Relaxed structures: Ba2YbReO6

One point defect at a time was put into Ba2YbReO6: O vacancy; Yb vacancy. The perfect cell has 40 atoms. Its lattice was held, and the atoms relaxed.

Ba2YbReO6 (Fm-3m), relaxed in r2SCAN:
{"group": "Fm-3m", "cell": {"a": 8.335}, "sites": [["Ba", "8c", 0.25, 0.25, 0.25], ["O", "24e", 0, 0, 0.2677], ["Re", "4b", 0, 0, 0.5], ["Yb", "4a", 0, 0, 0]]}

Ba2YbReO6 (Fm-3m), relaxed in PBEsol:
{"group": "Fm-3m", "cell": {"a": 8.281}, "sites": [["Ba", "8c", 0.25, 0.25, 0.25], ["O", "24e", 0, 0, 0.2668], ["Re", "4b", 0, 0, 0.5], ["Yb", "4a", 0, 0, 0]]}

A neutral O vacancy in Ba2YbReO6 (Fm-3m), 40-atom cell, relaxed in r2SCAN:
{"group": "P4mm", "cell": {"a": 8.335, "c": 8.335}, "sites": [["Ba", "4d", 0.2466, 0.2466, 0.2497], ["Ba", "4d", 0.2513, 0.2513, 0.7511], ["O", "1a", 0, 0, 0.268], ["O", "1a", 0, 0, 0.7332], ["O", "1b", 0.5, 0.5, 0.743], ["O", "2c", 0, 0.5, 0.233], ["O", "2c", 0, 0.5, 0.768], ["O", "4e", 0, 0.2326, 0.5011], ["O", "4e", 0, 0.2676, 0.9992], ["O", "4f", 0.2332, 0.5, 0.0055], ["O", "4f", 0.2694, 0.5, 0.4917], ["Re", "1a", 0, 0, 0.5016], ["Re", "1b", 0.5, 0.5, 0.4925], ["Re", "2c", 0, 0.5, 0.001], ["Yb", "1a", 0, 0, 0.9988], ["Yb", "1b", 0.5, 0.5, 0.9992], ["Yb", "2c", 0, 0.5, 0.4998]]}

A neutral O vacancy in Ba2YbReO6 (Fm-3m), 40-atom cell, relaxed in PBEsol:
{"group": "P4mm", "cell": {"a": 8.281, "c": 8.281}, "sites": [["Ba", "4d", 0.2464, 0.2464, 0.2497], ["Ba", "4d", 0.2499, 0.2499, 0.7511], ["O", "1a", 0, 0, 0.2671], ["O", "1a", 0, 0, 0.7343], ["O", "1b", 0.5, 0.5, 0.7406], ["O", "2c", 0, 0.5, 0.2337], ["O", "2c", 0, 0.5, 0.7668], ["O", "4e", 0, 0.2335, 0.5011], ["O", "4e", 0, 0.2666, 0.9991], ["O", "4f", 0.2343, 0.5, 0.0052], ["O", "4f", 0.2683, 0.5, 0.4921], ["Re", "1a", 0, 0, 0.5014], ["Re", "1b", 0.5, 0.5, 0.4971], ["Re", "2c", 0, 0.5, 0.0007], ["Yb", "1a", 0, 0, 0.9994], ["Yb", "1b", 0.5, 0.5, 0.9983], ["Yb", "2c", 0, 0.5, 0.4996]]}

A neutral Yb vacancy in Ba2YbReO6 (Fm-3m), 40-atom cell, relaxed in r2SCAN:
{"group": "Pm-3m", "cell": {"a": 8.335}, "sites": [["Ba", "8g", 0.2411, 0.2411, 0.2411], ["O", "6e", 0, 0, 0.2784], ["O", "6f", 0.2698, 0.5, 0.5], ["O", "12h", 0, 0.2331, 0.5], ["Re", "1b", 0.5, 0.5, 0.5], ["Re", "3d", 0, 0, 0.5], ["Yb", "3c", 0, 0.5, 0.5]]}

A neutral Yb vacancy in Ba2YbReO6 (Fm-3m), 40-atom cell, relaxed in PBEsol:
{"group": "Pm-3m", "cell": {"a": 8.281}, "sites": [["Ba", "8g", 0.2404, 0.2404, 0.2404], ["O", "6e", 0, 0, 0.2758], ["O", "6f", 0.2685, 0.5, 0.5], ["O", "12h", 0, 0.2334, 0.5], ["Re", "1b", 0.5, 0.5, 0.5], ["Re", "3d", 0, 0, 0.5], ["Yb", "3c", 0, 0.5, 0.5]]}
